Relaxed structures: Ir2ZnAl

The outermost plane of Ir on both faces of a (110) film of Ir2ZnAl was replaced by Sc, Co or Cu. The film has 24 atoms in its cell. They relaxed, at the in-plane lattice that an earlier step gave it.

A (110) film of Ir2ZnAl, about 13 Å thick, relaxed in PBEsol:
24
Lattice="4.2266 0 0 0 5.9773 0 0 0 23.5664" pbc="T T F"
Zn 2.113 2.989 6.286
Al 2.113 0 6.491
Ir 0 1.527 6.595
Ir 0 4.45 6.595
Zn 0 0 8.63
Ir 2.113 1.504 8.621
Al 0 2.989 8.644
Ir 2.113 4.474 8.621
Al 2.113 0 10.704
Ir 0 1.493 10.736
Zn 2.113 2.989 10.723
Ir 0 4.485 10.736
Zn 0 0 12.843
Ir 2.113 1.496 12.83
Ir 2.113 4.481 12.83
Al 0 2.989 12.862
Al 2.113 0 14.922
Ir 0 1.485 14.945
Zn 2.113 2.989 14.937
Ir 0 4.492 14.945
Ir 2.113 1.462 16.972
Ir 2.113 4.516 16.972
Al 0 2.989 17.075
Zn 0 0 17.28

A (110) film of Ir2ZnAl, about 13 Å thick, relaxed in r2SCAN:
24
Lattice="4.2266 0 0 0 5.9773 0 0 0 23.5664" pbc="T T F"
Zn 2.113 2.989 6.273
Al 2.113 0 6.494
Ir 0 1.521 6.565
Ir 0 4.457 6.565
Zn 0 0 8.613
Ir 2.113 1.506 8.614
Al 0 2.989 8.621
Ir 2.113 4.472 8.614
Al 2.113 0 10.705
Ir 0 1.493 10.727
Zn 2.113 2.989 10.725
Ir 0 4.484 10.727
Zn 0 0 12.841
Ir 2.113 1.495 12.839
Ir 2.113 4.482 12.839
Al 0 2.989 12.862
Al 2.113 0 14.946
Ir 0 1.483 14.953
Zn 2.113 2.989 14.953
Ir 0 4.494 14.953
Ir 2.113 1.468 17.001
Ir 2.113 4.509 17.001
Al 0 2.989 17.073
Zn 0 0 17.294

A (110) film of Ir2ZnAl, about 13 Å thick, with Sc for the outermost Ir, relaxed in PBEsol:
24
Lattice="4.2266 0 0 0 5.9773 0 0 0 23.9971" pbc="T T F"
Sc 0 1.506 6.045
Sc 0 4.472 6.045
Zn 2.113 2.989 6.791
Al 2.113 0 6.942
Zn 0 0 8.644
Al 0 2.989 8.788
Ir 2.113 1.513 8.871
Ir 2.113 4.464 8.871
Ir 0 1.485 10.902
Ir 0 4.492 10.902
Al 2.113 0 10.989
Zn 2.113 2.989 10.996
Zn 0 0 13.001
Al 0 2.989 13.008
Ir 2.113 1.503 13.095
Ir 2.113 4.474 13.095
Ir 0 1.476 15.126
Ir 0 4.502 15.126
Al 2.113 0 15.21
Zn 2.113 2.989 15.353
Al 0 2.989 17.055
Zn 0 0 17.206
Sc 2.113 1.483 17.952
Sc 2.113 4.494 17.952

A (110) film of Ir2ZnAl, about 13 Å thick, with Sc for the outermost Ir, relaxed in r2SCAN:
24
Lattice="4.2266 0 0 0 5.9773 0 0 0 23.9971" pbc="T T F"
Sc 0 1.503 5.988
Sc 0 4.474 5.988
Zn 2.113 2.989 6.767
Al 2.113 0 6.927
Zn 0 0 8.624
Al 0 2.989 8.784
Ir 2.113 1.513 8.851
Ir 2.113 4.464 8.851
Ir 0 1.485 10.902
Ir 0 4.492 10.902
Al 2.113 0 10.981
Zn 2.113 2.989 10.987
Zn 0 0 13.01
Al 0 2.989 13.016
Ir 2.113 1.504 13.095
Ir 2.113 4.474 13.095
Ir 0 1.476 15.146
Ir 0 4.502 15.146
Al 2.113 0 15.213
Zn 2.113 2.989 15.373
Al 0 2.989 17.07
Zn 0 0 17.23
Sc 2.113 1.486 18.009
Sc 2.113 4.491 18.009

A (110) film of Ir2ZnAl, about 13 Å thick, with Co for the outermost Ir, spin-polarized, relaxed in PBEsol:
24
Lattice="4.2266 0 0 0 5.9773 0 0 0 23.9971" pbc="T T F"
Zn 2.113 2.989 6.633
Al 2.113 0 6.752
Co 0 1.562 6.921
Co 0 4.415 6.921
Zn 0 0 8.819
Ir 2.113 1.501 8.791
Ir 2.113 4.477 8.791
Al 0 2.989 8.899
Al 2.113 0 10.917
Zn 2.113 2.989 10.921
Ir 0 1.484 10.955
Ir 0 4.493 10.955
Ir 2.113 1.504 13.042
Ir 2.113 4.473 13.042
Zn 0 0 13.076
Al 0 2.989 13.08
Al 2.113 0 15.098
Ir 0 1.488 15.206
Zn 2.113 2.989 15.178
Ir 0 4.489 15.206
Co 2.113 1.426 17.076
Co 2.113 4.551 17.076
Al 0 2.989 17.245
Zn 0 0 17.364

A (110) film of Ir2ZnAl, about 13 Å thick, with Co for the outermost Ir, spin-polarized, relaxed in r2SCAN:
24
Lattice="4.2266 0 0 0 5.9773 0 0 0 23.9971" pbc="T T F"
Zn 2.113 2.989 6.655
Al 2.113 0 6.767
Co 0 1.511 6.776
Co 0 4.467 6.776
Zn 0 0 8.775
Ir 2.113 1.503 8.796
Al 0 2.989 8.836
Ir 2.113 4.474 8.796
Al 2.113 0 10.934
Ir 0 1.489 10.932
Zn 2.113 2.989 10.939
Ir 0 4.489 10.932
Zn 0 0 13.058
Ir 2.113 1.5 13.065
Al 0 2.989 13.063
Ir 2.113 4.477 13.065
Al 2.113 0 15.161
Ir 0 1.486 15.201
Zn 2.113 2.989 15.222
Ir 0 4.492 15.201
Co 2.113 1.478 17.221
Al 0 2.989 17.23
Co 2.113 4.499 17.221
Zn 0 0 17.342

A (110) film of Ir2ZnAl, about 13 Å thick, with Cu for the outermost Ir, relaxed in PBEsol:
24
Lattice="4.2266 0 0 0 5.9773 0 0 0 23.9971" pbc="T T F"
Zn 2.113 2.989 6.618
Al 2.113 0 6.717
Cu 0 1.464 6.849
Cu 0 4.513 6.849
Ir 2.113 1.507 8.759
Ir 2.113 4.47 8.759
Zn 0 0 8.851
Al 0 2.989 8.905
Al 2.113 0 10.917
Zn 2.113 2.989 10.918
Ir 0 1.487 10.953
Ir 0 4.49 10.953
Ir 2.113 1.501 13.044
Ir 2.113 4.476 13.044
Zn 0 0 13.079
Al 0 2.989 13.08
Al 2.113 0 15.092
Zn 2.113 2.989 15.146
Ir 0 1.481 15.238
Ir 0 4.496 15.238
Cu 2.113 1.525 17.148
Cu 2.113 4.453 17.148
Al 0 2.989 17.28
Zn 0 0 17.38

A (110) film of Ir2ZnAl, about 13 Å thick, with Cu for the outermost Ir, relaxed in r2SCAN:
24
Lattice="4.2266 0 0 0 5.9773 0 0 0 23.9971" pbc="T T F"
Zn 2.113 2.989 6.603
Al 2.113 0 6.699
Cu 0 1.447 6.825
Cu 0 4.531 6.825
Ir 2.113 1.507 8.744
Ir 2.113 4.47 8.744
Zn 0 0 8.844
Al 0 2.989 8.893
Al 2.113 0 10.914
Ir 0 1.488 10.948
Zn 2.113 2.989 10.913
Ir 0 4.489 10.948
Ir 2.113 1.501 13.049
Ir 2.113 4.477 13.049
Zn 0 0 13.084
Al 0 2.989 13.083
Al 2.113 0 15.104
Zn 2.113 2.989 15.153
Ir 0 1.481 15.253
Ir 0 4.496 15.253
Cu 2.113 1.542 17.172
Cu 2.113 4.435 17.172
Al 0 2.989 17.298
Zn 0 0 17.394
